Relaxed structures: In2Ga3Al3Sb8

One point defect at a time was put into In2Ga3Al3Sb8: Al vacancy (site 1 of 3); In vacancy (site 1 of 2); O interstitial. The perfect cell has 32 atoms. Its lattice was held, and the atoms relaxed.

In2Ga3Al3Sb8 (P1), relaxed in r2SCAN+D3(BJ)-ATM:
32
Lattice="0 -8.7782 0 1.9377 4.3891 -7.3544 13.0297 2.1946 7.3582" pbc="T T T"
Sb 4.199 -2.195 -5.564
Sb 4.199 2.194 -5.564
In 4.786 -4.39 -3.978
In 4.786 -0.001 -3.978
Sb 7.504 0 -3.283
Sb 7.504 4.39 -3.283
Sb 3.202 -4.39 -1.675
Sb 3.202 0 -1.675
Al 7.634 -4.389 -0.612
Al 7.634 0 -0.612
Al 3.845 -6.584 -0.307
Al 3.845 -2.195 -0.307
Sb 10.229 0 -0.025
Sb 10.229 4.389 -0.025
Sb 6.448 -2.194 0.391
Sb 6.448 2.195 0.391
Al 14.644 0 1.206
Al 14.644 4.39 1.206
In 10.871 -2.195 1.547
In 10.871 2.194 1.547
Sb 13.571 -2.194 2.285
Sb 13.571 2.195 2.285
Ga 6.701 -6.583 3.066
Ga 6.701 -2.194 3.066
Sb 9.255 -2.195 3.82
Sb 9.255 2.194 3.82
Ga 13.657 -2.194 4.952
Ga 13.657 2.195 4.952
Ga 9.834 -4.389 5.199
Ga 9.834 0 5.199
Sb 12.425 -4.389 5.885
Sb 12.425 0 5.885

A neutral Al vacancy (site 1 of 3) in In2Ga3Al3Sb8 (P1), 32-atom cell, relaxed in r2SCAN:
31
Lattice="-0.0001 -8.817 -0.0001 1.9454 4.4084 -7.3826 13.0895 2.2045 7.3887" pbc="T T T"
Al 1.657 -2.204 -6.166
Al 1.759 2.204 -6.204
Sb 4.242 -2.206 -5.516
In 4.722 -4.54 -3.989
In 4.726 0.125 -3.983
Sb 7.499 0.026 -3.28
Sb 7.494 4.387 -3.285
Ga 0.69 -4.427 -2.402
Ga 0.685 0.015 -2.401
Sb 3.219 -4.281 -1.537
Sb 3.219 -0.143 -1.534
Al 7.611 -4.357 -0.585
Al 7.619 -0.043 -0.58
Al 3.803 -6.619 -0.318
Sb 10.26 -0.002 -0.002
Sb 10.252 4.413 -0.021
Sb 6.332 -2.198 0.381
Sb 6.448 2.207 0.39
Sb 2.511 -2.212 1.36
In 10.964 -2.213 1.57
In 10.947 2.216 1.575
Sb 13.688 -2.23 2.292
Sb 13.68 2.23 2.291
Ga 6.718 -2.202 3.024
Ga 6.655 -6.61 3.08
Sb 9.293 -2.205 3.837
Sb 9.259 2.211 3.834
Ga 9.882 -4.408 5.24
Ga 9.88 0.006 5.223
Sb 12.492 -4.409 5.917
Sb 12.49 -0.003 5.878

A neutral Al vacancy (site 1 of 3) in In2Ga3Al3Sb8 (P1), 32-atom cell, relaxed in PBEsol:
31
Lattice="0 -8.7803 -0.0001 1.9384 4.3901 -7.354 13.0232 2.1952 7.3547" pbc="T T T"
Al 1.79 2.192 -6.183
Al 1.653 -2.193 -6.143
Sb 4.233 -2.197 -5.492
In 4.684 -4.542 -3.973
In 4.689 0.145 -3.967
Sb 7.456 0.031 -3.271
Sb 7.45 4.366 -3.277
Ga 0.704 -4.402 -2.374
Ga 0.698 0.006 -2.376
Sb 3.227 -4.209 -1.491
Sb 3.226 -0.201 -1.493
Al 7.546 -4.32 -0.581
Al 7.569 -0.056 -0.575
Al 3.779 -6.595 -0.339
Sb 10.209 -0.006 0
Sb 10.186 4.399 -0.022
Sb 6.204 -2.183 0.358
Sb 6.412 2.198 0.382
Sb 2.566 -2.206 1.283
In 10.931 -2.208 1.566
In 10.9 2.211 1.566
Sb 13.646 -2.229 2.292
Sb 13.627 2.227 2.289
Ga 6.675 -2.191 2.99
Ga 6.605 -6.581 3.06
Sb 9.242 -2.196 3.809
Sb 9.204 2.202 3.81
Ga 9.831 -4.39 5.212
Ga 9.816 0.006 5.199
Sb 12.437 -4.391 5.885
Sb 12.422 -0.005 5.851

A neutral Al vacancy (site 1 of 3) in In2Ga3Al3Sb8 (P1), 32-atom cell, relaxed in r2SCAN+D3(BJ)-ATM:
31
Lattice="0 -8.7782 0 1.9377 4.3891 -7.3544 13.0297 2.1946 7.3582" pbc="T T T"
Al 1.761 2.193 -6.182
Al 1.652 -2.193 -6.142
Sb 4.227 -2.196 -5.491
In 4.697 -4.529 -3.972
In 4.701 0.133 -3.967
Sb 7.464 0.026 -3.269
Sb 7.46 4.367 -3.274
Ga 0.691 -4.405 -2.387
Ga 0.685 0.013 -2.387
Sb 3.212 -4.247 -1.519
Sb 3.21 -0.156 -1.519
Al 7.569 -4.334 -0.584
Al 7.582 -0.045 -0.578
Al 3.785 -6.59 -0.319
Sb 10.213 -0.004 -0.003
Sb 10.201 4.396 -0.024
Sb 6.279 -2.187 0.372
Sb 6.418 2.197 0.387
Sb 2.519 -2.203 1.331
In 10.922 -2.204 1.566
In 10.9 2.208 1.567
Sb 13.636 -2.222 2.287
Sb 13.623 2.222 2.285
Ga 6.683 -2.193 3.005
Ga 6.621 -6.581 3.065
Sb 9.248 -2.196 3.817
Sb 9.214 2.201 3.816
Ga 9.837 -4.389 5.217
Ga 9.831 0.005 5.2
Sb 12.436 -4.389 5.892
Sb 12.43 -0.004 5.853

A neutral In vacancy (site 1 of 2) in In2Ga3Al3Sb8 (P1), 32-atom cell, relaxed in r2SCAN:
31
Lattice="-0.0001 -8.817 -0.0001 1.9454 4.4084 -7.3826 13.0895 2.2045 7.3887" pbc="T T T"
Al 1.721 -2.24 -6.134
Al 1.737 2.246 -6.13
Sb 4.299 -2.547 -5.413
Sb 4.312 2.542 -5.409
In 4.776 -0.004 -4.136
Sb 7.248 4.411 -3.41
Sb 7.521 -0.004 -3.342
Ga 0.692 -4.412 -2.365
Ga 0.673 0.001 -2.419
Sb 3.292 -4.412 -1.761
Sb 3.263 -0.002 -1.723
Al 7.604 -4.41 -0.727
Al 7.623 0.002 -0.65
Al 3.81 -6.616 -0.278
Al 3.817 -2.204 -0.279
Sb 10.233 4.407 -0.062
Sb 10.25 0.005 -0.034
Sb 6.465 -2.211 0.384
Sb 6.459 2.212 0.38
In 10.955 2.216 1.548
In 10.894 -2.212 1.554
Sb 13.604 -2.207 2.323
Sb 13.696 2.212 2.279
Ga 6.67 -6.685 3.087
Ga 6.662 -2.133 3.096
Sb 9.286 2.193 3.826
Sb 9.269 -2.191 3.851
Ga 9.9 -4.415 5.224
Ga 9.926 0.01 5.234
Sb 12.515 -4.421 5.937
Sb 12.53 0.011 5.945

A neutral In vacancy (site 1 of 2) in In2Ga3Al3Sb8 (P1), 32-atom cell, relaxed in PBEsol:
31
Lattice="0 -8.7803 -0.0001 1.9384 4.3901 -7.354 13.0232 2.1952 7.3547" pbc="T T T"
Al 1.739 -2.243 -6.103
Al 1.76 2.248 -6.094
Sb 4.304 -2.618 -5.332
Sb 4.324 2.612 -5.327
In 4.738 -0.006 -4.137
Sb 7.121 4.396 -3.428
Sb 7.475 -0.005 -3.341
Ga 0.721 -4.396 -2.362
Ga 0.678 0.001 -2.406
Sb 3.343 -4.394 -1.841
Sb 3.255 -0.001 -1.703
Al 7.546 -4.393 -0.749
Al 7.565 0.005 -0.654
Al 3.767 -6.564 -0.263
Al 3.778 -2.219 -0.267
Sb 10.175 4.383 -0.08
Sb 10.193 0.011 -0.044
Sb 6.424 -2.205 0.384
Sb 6.414 2.208 0.382
In 10.819 -2.206 1.533
In 10.914 2.21 1.535
Sb 13.521 -2.2 2.305
Sb 13.65 2.203 2.266
Ga 6.626 -6.673 3.08
Ga 6.608 -2.107 3.088
Sb 9.212 -2.178 3.831
Sb 9.242 2.18 3.804
Ga 9.856 -4.395 5.197
Ga 9.896 0.008 5.21
Sb 12.466 -4.397 5.911
Sb 12.492 0.003 5.923

A neutral In vacancy (site 1 of 2) in In2Ga3Al3Sb8 (P1), 32-atom cell, relaxed in r2SCAN+D3(BJ)-ATM:
31
Lattice="0 -8.7782 0 1.9377 4.3891 -7.3544 13.0297 2.1946 7.3582" pbc="T T T"
Al 1.719 -2.234 -6.109
Al 1.737 2.24 -6.102
Sb 4.286 -2.56 -5.377
Sb 4.302 2.555 -5.373
In 4.752 -0.004 -4.127
Sb 7.192 4.393 -3.404
Sb 7.486 -0.005 -3.332
Ga 0.697 -4.393 -2.357
Ga 0.671 0.001 -2.409
Sb 3.294 -4.392 -1.774
Sb 3.25 -0.001 -1.715
Al 7.563 -4.391 -0.73
Al 7.584 0.002 -0.65
Al 3.788 -6.582 -0.274
Al 3.797 -2.198 -0.276
Sb 10.184 4.385 -0.07
Sb 10.203 0.007 -0.039
Sb 6.435 -2.202 0.384
Sb 6.427 2.203 0.38
In 10.838 -2.204 1.543
In 10.91 2.208 1.539
Sb 13.537 -2.198 2.312
Sb 13.641 2.202 2.269
Ga 6.638 -6.66 3.076
Ga 6.626 -2.12 3.085
Sb 9.223 -2.18 3.834
Sb 9.245 2.182 3.809
Ga 9.857 -4.396 5.201
Ga 9.887 0.009 5.212
Sb 12.46 -4.4 5.913
Sb 12.48 0.009 5.923

A neutral O interstitial in In2Ga3Al3Sb8 (P1), 32-atom cell, relaxed in r2SCAN:
33
Lattice="-0.0001 -8.817 -0.0001 1.9454 4.4084 -7.3826 13.0895 2.2045 7.3887" pbc="T T T"
Al 1.644 2.253 -6.054
Al 1.609 -2.404 -5.873
Sb 4.229 -2.188 -5.499
Sb 4.247 2.246 -5.516
In 4.809 -4.378 -3.903
In 4.844 0.03 -3.942
Sb 7.578 0.03 -3.279
Sb 7.536 4.442 -3.236
Ga 0.698 -0.013 -2.537
Ga 0.632 -4.313 -2.099
Sb 3.244 -4.377 -1.563
Sb 3.226 0.034 -1.649
Al 7.688 -4.377 -0.558
Al 7.749 0.025 -0.599
Al 3.864 -6.608 -0.233
Al 3.885 -2.148 -0.245
Sb 10.385 0.013 -0.074
O 14.157 -0.702 -0.02
Sb 10.298 4.451 0.034
Sb 6.504 -2.152 0.413
Sb 6.498 2.211 0.406
In 10.967 2.204 1.54
In 11.008 -2.149 1.576
Sb 13.691 2.153 2.221
Sb 13.599 -2.321 2.649
Ga 6.726 -6.606 3.084
Ga 6.716 -2.146 3.093
Sb 9.279 -2.093 3.785
Sb 9.294 2.197 3.789
Ga 9.817 -4.346 5.05
Ga 9.878 0.049 5.266
Sb 12.443 -4.425 5.555
Sb 12.467 0.141 6.028

A neutral O interstitial in In2Ga3Al3Sb8 (P1), 32-atom cell, relaxed in PBEsol:
33
Lattice="0 -8.7803 -0.0001 1.9384 4.3901 -7.354 13.0232 2.1952 7.3547" pbc="T T T"
Al 1.631 2.249 -6.024
Al 1.583 -2.437 -5.859
Sb 4.198 -2.171 -5.499
Sb 4.23 2.241 -5.502
In 4.781 -4.348 -3.902
In 4.82 0.031 -3.937
Sb 7.542 0.031 -3.273
Sb 7.494 4.432 -3.224
Ga 0.704 -0.008 -2.546
Ga 0.628 -4.274 -2.024
Sb 3.216 0.03 -1.653
Sb 3.241 -4.358 -1.562
Al 7.649 -4.353 -0.555
Al 7.723 0.028 -0.601
Al 3.878 -2.138 -0.25
Al 3.857 -6.585 -0.241
Sb 10.352 0.016 -0.08
O 14.05 -0.787 -0.034
Sb 10.251 4.435 0.037
Sb 6.481 -2.134 0.414
Sb 6.475 2.201 0.401
In 10.915 2.197 1.537
In 10.964 -2.136 1.565
Sb 13.633 2.127 2.185
Sb 13.518 -2.339 2.689
Ga 6.692 -6.576 3.066
Ga 6.674 -2.129 3.081
Sb 9.231 -2.069 3.757
Sb 9.249 2.193 3.775
Ga 9.77 -4.311 5.014
Ga 9.825 0.053 5.244
Sb 12.384 -4.405 5.531
Sb 12.397 0.173 6.01

A neutral O interstitial in In2Ga3Al3Sb8 (P1), 32-atom cell, relaxed in r2SCAN+D3(BJ)-ATM:
33
Lattice="0 -8.7782 0 1.9377 4.3891 -7.3544 13.0297 2.1946 7.3582" pbc="T T T"
Al 1.635 2.247 -6.027
Al 1.595 -2.41 -5.851
Sb 4.206 -2.177 -5.49
Sb 4.229 2.239 -5.498
In 4.786 -4.353 -3.891
In 4.822 0.029 -3.931
Sb 7.545 0.029 -3.27
Sb 7.501 4.426 -3.223
Ga 0.696 -0.013 -2.534
Ga 0.627 -4.289 -2.062
Sb 3.232 -4.356 -1.557
Sb 3.211 0.032 -1.647
Al 7.653 -4.355 -0.555
Al 7.718 0.025 -0.6
Al 3.852 -6.58 -0.238
Al 3.872 -2.137 -0.246
Sb 10.345 0.015 -0.081
O 14.079 -0.736 -0.022
Sb 10.252 4.434 0.034
Sb 6.477 -2.139 0.412
Sb 6.472 2.2 0.401
In 10.92 2.195 1.533
In 10.965 -2.134 1.567
Sb 13.635 2.137 2.201
Sb 13.534 -2.32 2.662
Ga 6.696 -6.577 3.068
Ga 6.683 -2.133 3.08
Sb 9.236 -2.077 3.765
Sb 9.252 2.189 3.773
Ga 9.775 -4.32 5.022
Ga 9.832 0.05 5.245
Sb 12.387 -4.407 5.538
Sb 12.407 0.151 6.009
